Relaxed structures: Mg2GaAl3O8

One point defect at a time was put into Mg2GaAl3O8: O vacancy (next to 3 Al and 1 Mg); Al-on-Mg antisite (4-fold site); Mg vacancy (6-fold site). The perfect cell has 56 atoms. Its lattice was held, and the atoms relaxed.

A neutral O vacancy (next to 3 Al and 1 Mg) in Mg2GaAl3O8 (R3m), 56-atom cell, relaxed in r2SCAN:
{"group": "R3m", "cell": {"a": 11.447, "c": 14.157}, "sites": [["Al", "9b", 0.0857, 0.1714, 0.1677], ["Al", "9b", 0.1628, 0.0814, 0.8336], ["Al", "18c", 0.0867, 0.4153, 0.1683], ["Ga", "3a", 0, 0, 0.3806], ["Ga", "9b", 0.0006, 0.5003, 0.3799], ["Mg", "3a", 0, 0, 0.6312], ["Mg", "3a", 0, 0, 0.9975], ["Mg", "9b", 0.0001, 0.5, 0.6215], ["Mg", "9b", 0.0002, 0.5001, 0.998], ["O", "3a", 0, 0, 0.2427], ["O", "9b", 0.0762, 0.1523, 0.9038], ["O", "9b", 0.0888, 0.1776, 0.4255], ["O", "9b", 0.1558, 0.0779, 0.0916], ["O", "9b", 0.1669, 0.3338, 0.0936], ["O", "9b", 0.1669, 0.3338, 0.576], ["O", "9b", 0.1789, 0.0894, 0.5731], ["O", "18c", 0.0137, 0.257, 0.2388], ["O", "18c", 0.088, 0.4102, 0.4254]]}

A neutral O vacancy (next to 3 Al and 1 Mg) in Mg2GaAl3O8 (R3m), 56-atom cell, relaxed in PBEsol:
{"group": "R3m", "cell": {"a": 11.475, "c": 14.191}, "sites": [["Al", "9b", 0.0858, 0.1715, 0.1677], ["Al", "9b", 0.1634, 0.0817, 0.8338], ["Al", "18c", 0.0869, 0.4154, 0.1683], ["Ga", "3a", 0, 0, 0.3808], ["Ga", "9b", 0.0009, 0.5004, 0.3802], ["Mg", "3a", 0, 0, 0.6319], ["Mg", "3a", 0, 0, 0.9974], ["Mg", "9b", 0, 0.5, 0.6215], ["Mg", "9b", 0.0002, 0.5001, 0.9979], ["O", "3a", 0, 0, 0.2426], ["O", "9b", 0.0761, 0.1523, 0.9035], ["O", "9b", 0.0888, 0.1777, 0.4254], ["O", "9b", 0.1557, 0.0779, 0.0915], ["O", "9b", 0.1669, 0.3338, 0.576], ["O", "9b", 0.1669, 0.3338, 0.0935], ["O", "9b", 0.1786, 0.0893, 0.5731], ["O", "18c", 0.0136, 0.257, 0.2388], ["O", "18c", 0.0881, 0.41, 0.4254]]}

A neutral Al-on-Mg antisite (4-fold site) in Mg2GaAl3O8 (R3m), 56-atom cell, relaxed in r2SCAN:
{"group": "R3m", "cell": {"a": 11.447, "c": 14.157}, "sites": [["Al", "3a", 0, 0, 0.6208], ["Al", "9b", 0.0857, 0.1714, 0.1682], ["Al", "9b", 0.1646, 0.0823, 0.8334], ["Al", "18c", 0.0843, 0.4155, 0.1676], ["Ga", "3a", 0, 0, 0.3787], ["Ga", "9b", 0.1668, 0.3335, 0.7129], ["Mg", "3a", 0, 0, 0.9976], ["Mg", "9b", 0.0005, 0.5003, 0.622], ["Mg", "9b", 0.1667, 0.3333, 0.3325], ["O", "3a", 0, 0, 0.241], ["O", "3a", 0, 0, 0.7497], ["O", "9b", 0.0003, 0.5002, 0.2406], ["O", "9b", 0.0759, 0.1519, 0.9027], ["O", "9b", 0.0889, 0.1779, 0.427], ["O", "9b", 0.155, 0.0775, 0.093], ["O", "9b", 0.1686, 0.3372, 0.0957], ["O", "9b", 0.169, 0.0845, 0.5767], ["O", "18c", 0.0155, 0.2597, 0.2397], ["O", "18c", 0.0892, 0.4105, 0.4257]]}

A neutral Al-on-Mg antisite (4-fold site) in Mg2GaAl3O8 (R3m), 56-atom cell, relaxed in PBEsol:
{"group": "R3m", "cell": {"a": 11.475, "c": 14.191}, "sites": [["Al", "3a", 0, 0, 0.6207], ["Al", "9b", 0.0857, 0.1715, 0.1682], ["Al", "9b", 0.1645, 0.0822, 0.8334], ["Al", "18c", 0.0844, 0.4155, 0.1677], ["Ga", "3a", 0, 0, 0.3788], ["Ga", "9b", 0.1667, 0.3334, 0.7131], ["Mg", "3a", 0, 0, 0.9975], ["Mg", "9b", 0.0001, 0.5, 0.9991], ["Mg", "9b", 0.0005, 0.5003, 0.6219], ["O", "3a", 0, 0, 0.241], ["O", "3a", 0, 0, 0.7498], ["O", "9b", 0.0003, 0.5002, 0.2408], ["O", "9b", 0.076, 0.152, 0.9027], ["O", "9b", 0.089, 0.1779, 0.427], ["O", "9b", 0.155, 0.0775, 0.0929], ["O", "9b", 0.1686, 0.3372, 0.0956], ["O", "9b", 0.1691, 0.0846, 0.5767], ["O", "18c", 0.0155, 0.2597, 0.2397], ["O", "18c", 0.0892, 0.4105, 0.4256]]}

A neutral Mg vacancy (6-fold site) in Mg2GaAl3O8 (R3m), 56-atom cell, spin-polarized, relaxed in r2SCAN:
{"group": "R3m", "cell": {"a": 11.447, "c": 14.157}, "sites": [["Al", "9b", 0.0842, 0.1683, 0.1635], ["Al", "9b", 0.1632, 0.0816, 0.8333], ["Al", "18c", 0.086, 0.4144, 0.1685], ["Ga", "3a", 0, 0, 0.379], ["Ga", "9b", 0.1684, 0.3369, 0.7129], ["Mg", "3a", 0, 0, 0.6221], ["Mg", "9b", 0.001, 0.5005, 0.998], ["Mg", "9b", 0.168, 0.3359, 0.9568], ["O", "3a", 0, 0, 0.2432], ["O", "3a", 0, 0, 0.7605], ["O", "9b", 0.077, 0.1539, 0.9023], ["O", "9b", 0.0888, 0.1777, 0.426], ["O", "9b", 0.1595, 0.0798, 0.0954], ["O", "9b", 0.1672, 0.3344, 0.5758], ["O", "9b", 0.1673, 0.3347, 0.0939], ["O", "9b", 0.1801, 0.0901, 0.5731], ["O", "18c", 0.0139, 0.2575, 0.2392], ["O", "18c", 0.0893, 0.4125, 0.4263]]}

A neutral Mg vacancy (6-fold site) in Mg2GaAl3O8 (R3m), 56-atom cell, spin-polarized, relaxed in PBEsol:
{"group": "R3m", "cell": {"a": 11.475, "c": 14.191}, "sites": [["Al", "9b", 0.0845, 0.169, 0.164], ["Al", "9b", 0.1619, 0.0809, 0.8351], ["Al", "18c", 0.0859, 0.4144, 0.1682], ["Ga", "3a", 0, 0, 0.379], ["Ga", "9b", 0.1677, 0.3354, 0.7132], ["Mg", "3a", 0, 0, 0.6224], ["Mg", "9b", 0.0005, 0.5002, 0.9981], ["Mg", "9b", 0.1674, 0.3348, 0.9563], ["O", "3a", 0, 0, 0.2429], ["O", "3a", 0, 0, 0.7604], ["O", "9b", 0.0777, 0.1554, 0.9023], ["O", "9b", 0.0888, 0.1776, 0.4257], ["O", "9b", 0.1596, 0.0798, 0.0958], ["O", "9b", 0.1669, 0.3337, 0.576], ["O", "9b", 0.1673, 0.3345, 0.0937], ["O", "9b", 0.1802, 0.0901, 0.5728], ["O", "18c", 0.0139, 0.2571, 0.2389], ["O", "18c", 0.0891, 0.4117, 0.426]]}
